Relaxed structures: Sr2ScSbO6

In Sr2ScSbO6, one Sb atom in 4 was replaced by Sn or Bi. All runs used one cell of 40 atoms, in which the atoms and the lattice relaxed.

Sr2ScSbO6 (C2/m), relaxed in r2SCAN:
{"group": "C2/m", "cell": {"a": 9.837, "b": 5.686, "c": 5.719, "beta": 125.42}, "sites": [["O", "4i", 0.2431, 0.5, 0.8038], ["O", "8j", 0.0323, 0.2556, 0.2897], ["Sb", "2d", 0, 0.5, 0.5], ["Sc", "2a", 0, 0, 0], ["Sr", "4i", 0.2495, 0, 0.7449]]}

Sr2ScSbO6 (C2/m), relaxed in r2SCAN+D3(BJ):
{"group": "C2/m", "cell": {"a": 9.804, "b": 5.666, "c": 5.703, "beta": 125.44}, "sites": [["O", "4i", 0.2432, 0.5, 0.8046], ["O", "8j", 0.0326, 0.2555, 0.2899], ["Sb", "2d", 0, 0.5, 0.5], ["Sc", "2a", 0, 0, 0], ["Sr", "4i", 0.2495, 0, 0.745]]}

Sr2ScSbO6 (C2/m), relaxed in HISS+SOC:
{"group": "C2/m", "cell": {"a": 9.775, "b": 5.651, "c": 5.681, "beta": 125.4}, "sites": [["O", "4i", 0.2421, 0.5, 0.8014], ["O", "8j", 0.0315, 0.2566, 0.2898], ["Sb", "2d", 0, 0.5, 0.5], ["Sc", "2a", 0, 0, 0], ["Sr", "4i", 0.2494, 0, 0.7449]]}

Sn substituting for Sb in Sr2ScSbO6 (C2/m), 1 in 4, relaxed in r2SCAN:
{"group": "C2/m", "cell": {"a": 11.476, "b": 11.404, "c": 9.873, "beta": 125.42}, "sites": [["O", "4i", 0.1523, 0.5, 0.7415], ["O", "4i", 0.156, 0, 0.7518], ["O", "8j", 0.1034, 0.3719, 0.9649], ["O", "8j", 0.1046, 0.3782, 0.4676], ["O", "8j", 0.1052, 0.1281, 0.9687], ["O", "8j", 0.1086, 0.1251, 0.4676], ["O", "8j", 0.152, 0.2508, 0.2418], ["Sb", "2d", 0, 0.5, 0.5], ["Sb", "4g", 0, 0.2502, 0], ["Sc", "4f", 0.25, 0.25, 0.5], ["Sc", "4i", 0.2489, 0.5, 0.9985], ["Sn", "2c", 0, 0, 0.5], ["Sr", "4i", 0.1219, 0, 0.2519], ["Sr", "4i", 0.1265, 0.5, 0.2523], ["Sr", "8j", 0.1209, 0.2473, 0.7469]]}

Sn substituting for Sb in Sr2ScSbO6 (C2/m), 1 in 4, relaxed in PBEsol:
{"group": "C2/m", "cell": {"a": 11.443, "b": 11.368, "c": 9.841, "beta": 125.42}, "sites": [["O", "4i", 0.1551, 0.5, 0.7425], ["O", "4i", 0.1591, 0, 0.7526], ["O", "8j", 0.1022, 0.3725, 0.9615], ["O", "8j", 0.1038, 0.3775, 0.4648], ["O", "8j", 0.104, 0.1275, 0.9654], ["O", "8j", 0.1072, 0.1255, 0.464], ["O", "8j", 0.1552, 0.2512, 0.2428], ["Sb", "2d", 0, 0.5, 0.5], ["Sb", "4g", 0, 0.2502, 0], ["Sc", "4f", 0.25, 0.25, 0.5], ["Sc", "4i", 0.2489, 0.5, 0.9987], ["Sn", "2c", 0, 0, 0.5], ["Sr", "4i", 0.1214, 0, 0.252], ["Sr", "4i", 0.1257, 0.5, 0.2524], ["Sr", "8j", 0.12, 0.2471, 0.7468]]}

Sn substituting for Sb in Sr2ScSbO6 (C2/m), 1 in 4, relaxed in r2SCAN+D3(BJ):
{"group": "C2/m", "cell": {"a": 11.441, "b": 11.365, "c": 9.841, "beta": 125.43}, "sites": [["O", "4i", 0.1523, 0.5, 0.7417], ["O", "4i", 0.1564, 0, 0.7518], ["O", "8j", 0.1034, 0.3719, 0.9648], ["O", "8j", 0.1047, 0.3781, 0.4676], ["O", "8j", 0.1053, 0.128, 0.9686], ["O", "8j", 0.1084, 0.1251, 0.4671], ["O", "8j", 0.1522, 0.2509, 0.2419], ["Sb", "2d", 0, 0.5, 0.5], ["Sb", "4g", 0, 0.2502, 0], ["Sc", "4f", 0.25, 0.25, 0.5], ["Sc", "4i", 0.2489, 0.5, 0.9986], ["Sn", "2c", 0, 0, 0.5], ["Sr", "4i", 0.1221, 0, 0.2519], ["Sr", "4i", 0.1264, 0.5, 0.2523], ["Sr", "8j", 0.121, 0.2473, 0.7469]]}

Bi substituting for Sb in Sr2ScSbO6 (C2/m), 1 in 4, relaxed in r2SCAN:
{"group": "C2/m", "cell": {"a": 11.501, "b": 11.428, "c": 9.887, "beta": 125.46}, "sites": [["Bi", "2c", 0, 0, 0.5], ["O", "4i", 0.1506, 0.5, 0.7429], ["O", "4i", 0.1644, 0, 0.7514], ["O", "8j", 0.1031, 0.126, 0.456], ["O", "8j", 0.1034, 0.3717, 0.9639], ["O", "8j", 0.1051, 0.1277, 0.9683], ["O", "8j", 0.1052, 0.3782, 0.4686], ["O", "8j", 0.1535, 0.2522, 0.2421], ["Sb", "2d", 0, 0.5, 0.5], ["Sb", "4g", 0, 0.2505, 0], ["Sc", "4f", 0.25, 0.25, 0.5], ["Sc", "4i", 0.2491, 0.5, 0.9992], ["Sr", "4i", 0.1176, 0.5, 0.2484], ["Sr", "4i", 0.1236, 0, 0.2461], ["Sr", "8j", 0.1232, 0.2522, 0.7519]]}

Bi substituting for Sb in Sr2ScSbO6 (C2/m), 1 in 4, relaxed in PBEsol:
{"group": "C2/m", "cell": {"a": 11.471, "b": 11.394, "c": 9.855, "beta": 125.46}, "sites": [["Bi", "2c", 0, 0, 0.5], ["O", "4i", 0.1536, 0.5, 0.744], ["O", "4i", 0.1677, 0, 0.7521], ["O", "8j", 0.1014, 0.1264, 0.4518], ["O", "8j", 0.1024, 0.3723, 0.9608], ["O", "8j", 0.1041, 0.1272, 0.9654], ["O", "8j", 0.1042, 0.3776, 0.4655], ["O", "8j", 0.1566, 0.2525, 0.2431], ["Sb", "2d", 0, 0.5, 0.5], ["Sb", "4g", 0, 0.2506, 0], ["Sc", "4f", 0.25, 0.25, 0.5], ["Sc", "4i", 0.2493, 0.5, 0.9996], ["Sr", "4i", 0.1167, 0.5, 0.2485], ["Sr", "4i", 0.1228, 0, 0.2457], ["Sr", "8j", 0.1225, 0.2524, 0.752]]}

Bi substituting for Sb in Sr2ScSbO6 (C2/m), 1 in 4, relaxed in r2SCAN+D3(BJ):
{"group": "C2/m", "cell": {"a": 11.468, "b": 11.388, "c": 9.854, "beta": 125.48}, "sites": [["Bi", "2c", 0, 0, 0.5], ["O", "4i", 0.1509, 0.5, 0.743], ["O", "4i", 0.1648, 0, 0.7515], ["O", "8j", 0.1028, 0.126, 0.4555], ["O", "8j", 0.1034, 0.3718, 0.9637], ["O", "8j", 0.105, 0.1277, 0.968], ["O", "8j", 0.1052, 0.3781, 0.4685], ["O", "8j", 0.1539, 0.2523, 0.2423], ["Sb", "2d", 0, 0.5, 0.5], ["Sb", "4g", 0, 0.2506, 0], ["Sc", "4f", 0.25, 0.25, 0.5], ["Sc", "4i", 0.2491, 0.5, 0.9992], ["Sr", "4i", 0.1177, 0.5, 0.2485], ["Sr", "4i", 0.1236, 0, 0.2461], ["Sr", "8j", 0.1233, 0.2522, 0.7519]]}

Bi substituting for Sb in Sr2ScSbO6 (C2/m), 1 in 4, relaxed in HISS+SOC:
{"group": "C2/m", "cell": {"a": 11.417, "b": 11.355, "c": 9.82, "beta": 125.42}, "sites": [["Bi", "2c", 0, 0, 0.5], ["O", "4i", 0.1496, 0.5, 0.7419], ["O", "4i", 0.1619, 0, 0.7495], ["O", "8j", 0.1033, 0.1252, 0.4582], ["O", "8j", 0.1033, 0.3712, 0.965], ["O", "8j", 0.1049, 0.1282, 0.969], ["O", "8j", 0.1051, 0.3787, 0.4693], ["O", "8j", 0.1522, 0.2519, 0.241], ["Sb", "2d", 0, 0.5, 0.5], ["Sb", "4g", 0, 0.2505, 0], ["Sc", "4f", 0.25, 0.25, 0.5], ["Sc", "4i", 0.2491, 0.5, 0.9993], ["Sr", "4i", 0.118, 0.5, 0.2483], ["Sr", "4i", 0.1235, 0, 0.2464], ["Sr", "8j", 0.123, 0.2521, 0.7516]]}

Bi substituting for Sb in Sr2ScSbO6 (C2/m), 1 in 4, relaxed in HSE06:
{"group": "C2/m", "cell": {"a": 11.469, "b": 11.412, "c": 9.866, "beta": 125.42}, "sites": [["Bi", "2c", 0, 0, 0.5], ["O", "4i", 0.1508, 0.5, 0.7426], ["O", "4i", 0.1636, 0, 0.7504], ["O", "8j", 0.1029, 0.1256, 0.4565], ["O", "8j", 0.1031, 0.3716, 0.9637], ["O", "8j", 0.1048, 0.1279, 0.9679], ["O", "8j", 0.1049, 0.3784, 0.4682], ["O", "8j", 0.1535, 0.252, 0.2416], ["Sb", "2d", 0, 0.5, 0.5], ["Sb", "4g", 0, 0.2505, 0], ["Sc", "4f", 0.25, 0.25, 0.5], ["Sc", "4i", 0.2492, 0.5, 0.9994], ["Sr", "4i", 0.1176, 0.5, 0.2482], ["Sr", "4i", 0.1233, 0, 0.2462], ["Sr", "8j", 0.1228, 0.2523, 0.7518]]}
